Relaxed structures: Hf5ZrN6

Biaxial strain was applied to Hf5ZrN6 in the (11-20) plane. Positive strain is tensile. The atoms and the rest of the lattice relaxed, so that the only stress is the imposed one.

Hf5ZrN6 (P-6m2), -1.2% biaxial strain in the (11-20) plane, relaxed in PBE (VASP):
{"group": "Amm2", "cell": {"a": 16.157, "b": 3.176, "c": 5.401}, "sites": [["Hf", "2a", 0, 0, 0.3331], ["Hf", "4c", 0.1663, 0, 0.667], ["Hf", "4c", 0.3326, 0, 0.3331], ["N", "4c", 0.0831, 0, 0.0001], ["N", "4c", 0.2492, 0, 0.0001], ["N", "4c", 0.4147, 0, 0.9999], ["Zr", "2b", 0.5, 0, 0.6666]]}

Hf5ZrN6 (P-6m2), -2.4% biaxial strain in the (11-20) plane, relaxed in PBE (VASP):
{"group": "Amm2", "cell": {"a": 15.961, "b": 3.199, "c": 5.336}, "sites": [["Hf", "2a", 0, 0, 0.3332], ["Hf", "4c", 0.1663, 0, 0.6669], ["Hf", "4c", 0.3326, 0, 0.3333], ["N", "4c", 0.0831, 0, 0.0001], ["N", "4c", 0.2492, 0, 0.0001], ["N", "4c", 0.4149, 0, 0.9999], ["Zr", "2b", 0.5, 0, 0.6662]]}

Hf5ZrN6 (P-6m2), -3.6% biaxial strain in the (11-20) plane, relaxed in PBE (VASP):
{"group": "Amm2", "cell": {"a": 15.765, "b": 3.223, "c": 5.27}, "sites": [["Hf", "2a", 0, 0, 0.3337], ["Hf", "4c", 0.1663, 0, 0.6664], ["Hf", "4c", 0.3326, 0, 0.3338], ["N", "4c", 0.0831, 0, 0.0001], ["N", "4c", 0.2492, 0, 0.0002], ["N", "4c", 0.415, 0, 0.9999], ["Zr", "2b", 0.5, 0, 0.6655]]}

Hf5ZrN6 (P-6m2), -3.6% biaxial strain in the (11-20) plane, other dimensions held, relaxed in PBE (VASP):
{"group": "Amm2", "cell": {"a": 15.765, "b": 3.156, "c": 5.27}, "sites": [["Hf", "2a", 0, 0, 0.334], ["Hf", "4c", 0.1663, 0, 0.6661], ["Hf", "4c", 0.3326, 0, 0.334], ["N", "4c", 0.0831, 0, 0.0001], ["N", "4c", 0.2492, 0, 0.0001], ["N", "4c", 0.4149, 0, 0.9999], ["Zr", "2b", 0.5, 0, 0.6655]]}
